Relaxed structures: CdMnSSe

One point defect at a time was put into CdMnSSe: S vacancy; Cd-on-Mn antisite; Se vacancy. The perfect cell has 32 atoms. Its lattice was held, and the atoms relaxed.

A neutral S vacancy in CdMnSSe (R3m), 32-atom cell, spin-polarized, relaxed in PBEsol:
{"group": "R3m", "cell": {"a": 7.552, "c": 37.449}, "sites": [["Cd", "3a", 0, 0, 0.4996], ["Cd", "3a", 0, 0, 0.998], ["Cd", "9b", 0.0117, 0.5059, 0.5024], ["Cd", "9b", 0.0605, 0.5303, 0.0077], ["Mn", "3a", 0, 0, 0.2455], ["Mn", "3a", 0, 0, 0.745], ["Mn", "9b", 0.0217, 0.5108, 0.2503], ["Mn", "9b", 0.0253, 0.5127, 0.7482], ["S", "3a", 0, 0, 0.8769], ["S", "9b", 0.1701, 0.3403, 0.2111], ["S", "9b", 0.1706, 0.3412, 0.7108], ["Se", "3a", 0, 0, 0.1263], ["Se", "3a", 0, 0, 0.628], ["Se", "9b", 0.0063, 0.5032, 0.1176], ["Se", "9b", 0.1668, 0.3336, 0.9527]]}

A neutral Cd-on-Mn antisite in CdMnSSe (R3m), 32-atom cell, spin-polarized, relaxed in PBEsol:
{"group": "R3m", "cell": {"a": 7.552, "c": 37.449}, "sites": [["Cd", "3a", 0, 0, 0.5041], ["Cd", "3a", 0, 0, 0.749], ["Cd", "3a", 0, 0, 0], ["Cd", "9b", 0.0005, 0.5003, 0.5014], ["Cd", "9b", 0.1667, 0.3334, 0.3352], ["Mn", "3a", 0, 0, 0.2477], ["Mn", "9b", 0.0009, 0.5005, 0.7477], ["Mn", "9b", 0.1669, 0.3337, 0.5812], ["S", "3a", 0, 0, 0.3784], ["S", "3a", 0, 0, 0.8785], ["S", "9b", 0.002, 0.501, 0.8788], ["S", "9b", 0.1721, 0.3443, 0.7104], ["Se", "3a", 0, 0, 0.1218], ["Se", "3a", 0, 0, 0.6218], ["Se", "9b", 0.012, 0.506, 0.1234], ["Se", "9b", 0.1676, 0.3351, 0.9549]]}

A neutral Se vacancy in CdMnSSe (R3m), 32-atom cell, spin-polarized, relaxed in PBEsol:
{"group": "R3m", "cell": {"a": 7.552, "c": 37.449}, "sites": [["Cd", "3a", 0, 0, 0.0058], ["Cd", "3a", 0, 0, 0.5033], ["Cd", "9b", 0.1705, 0.341, 0.8341], ["Cd", "9b", 0.2007, 0.4015, 0.3277], ["Mn", "3a", 0, 0, 0.2502], ["Mn", "3a", 0, 0, 0.7499], ["Mn", "9b", 0.1755, 0.3509, 0.0786], ["Mn", "9b", 0.1761, 0.3521, 0.5808], ["S", "3a", 0, 0, 0.3759], ["S", "3a", 0, 0, 0.8762], ["S", "9b", 0.0009, 0.5004, 0.3807], ["S", "9b", 0.1704, 0.3407, 0.2161], ["Se", "3a", 0, 0, 0.1228], ["Se", "9b", 0.0042, 0.5021, 0.6237], ["Se", "9b", 0.0046, 0.5023, 0.123]]}
